Relaxed structures: Al2TeSe

In a sheet of Al2TeSe, one Se atom in 12 was replaced by S or Bi. All runs used one cell of 48 atoms, in which the atoms and the in-plane lattice relaxed.

S substituting for Se in a sheet of Al2TeSe, 1 in 12, relaxed in PBE:
48
Lattice="0 13.6514 0 -11.8225 -6.8257 0 0 0 18.0557" pbc="T T F"
Se -9.87 -3.443 6.525
Se -5.911 -3.412 6.508
Se -7.882 0 6.518
Se -3.906 0 6.525
Se -9.869 3.443 6.525
Se -5.912 3.413 6.508
Se -1.953 3.383 6.525
Se -7.917 6.825 6.525
Se -3.941 6.826 6.518
Se 0 6.825 6.508
Se -1.953 10.269 6.525
S 0 0 6.68
Al -7.883 -4.551 7.605
Al -9.859 -1.15 7.598
Al -5.897 -1.137 7.598
Al -1.908 -1.102 7.621
Al 0 2.203 7.621
Al -7.889 2.288 7.598
Al -3.939 2.274 7.605
Al -9.914 5.724 7.621
Al -5.926 5.688 7.598
Al -1.963 5.675 7.598
Al -3.933 9.114 7.598
Al 0 9.103 7.605
Al -7.879 -4.549 10.182
Al -9.856 -1.142 10.176
Al -5.906 -1.139 10.176
Al -1.948 -1.125 10.201
Al 0 2.25 10.201
Al -7.883 2.281 10.176
Al -3.943 2.277 10.182
Al -9.874 5.701 10.201
Al -5.917 5.687 10.176
Al -1.967 5.684 10.176
Al -3.939 9.106 10.176
Al 0 9.098 10.182
Te -9.852 -3.413 11.541
Te -5.909 -3.411 11.541
Te -7.882 0 11.527
Te -3.941 0 11.541
Te -9.853 3.413 11.541
Te -5.914 3.414 11.541
Te -1.971 3.413 11.541
Te -7.882 6.826 11.541
Te -3.941 6.826 11.527
Te 0 6.823 11.541
Te -1.97 10.238 11.541
Te 0 0 11.604

Bi substituting for Se in a sheet of Al2TeSe, 1 in 12, spin-polarized, relaxed in PBE:
48
Lattice="0 13.7872 0 -11.94 -6.8936 0 0 0 18.0557" pbc="T T F"
Bi 0 0 6.371
Se -9.889 -3.341 6.539
Se -7.96 0 6.548
Se -4.102 0 6.539
Se -9.889 3.341 6.539
Se -2.051 3.552 6.539
Se -7.838 6.894 6.539
Se -3.98 6.894 6.548
Se -2.051 10.234 6.539
Se -5.97 -3.447 6.56
Se -5.97 3.447 6.56
Se 0 6.894 6.56
Al -2.157 -1.245 7.531
Al 0 2.49 7.531
Al -9.783 5.648 7.531
Al -7.946 -4.588 7.619
Al -6.022 -1.158 7.644
Al -9.932 -1.099 7.644
Al -7.926 2.257 7.644
Al -3.994 2.306 7.619
Al -5.918 5.735 7.644
Al -2.008 5.795 7.644
Al -4.014 9.151 7.644
Al 0 9.176 7.619
Al -2.051 -1.184 10.129
Al 0 2.369 10.129
Al -9.889 5.709 10.129
Al -7.954 -4.592 10.197
Al -5.994 -1.157 10.221
Al -9.945 -1.124 10.221
Al -7.941 2.281 10.221
Al -3.986 2.301 10.197
Al -5.946 5.736 10.221
Al -1.995 5.77 10.221
Al -3.999 9.175 10.221
Al 0 9.185 10.197
Te 0 0 11.337
Te -9.952 -3.446 11.528
Te -3.98 -0.002 11.528
Te -9.948 3.448 11.528
Te -1.988 3.448 11.528
Te -7.96 6.892 11.528
Te -1.992 10.341 11.528
Te -5.979 -3.452 11.569
Te -7.96 0 11.593
Te -5.961 3.442 11.569
Te -3.98 6.894 11.593
Te 0 6.904 11.569
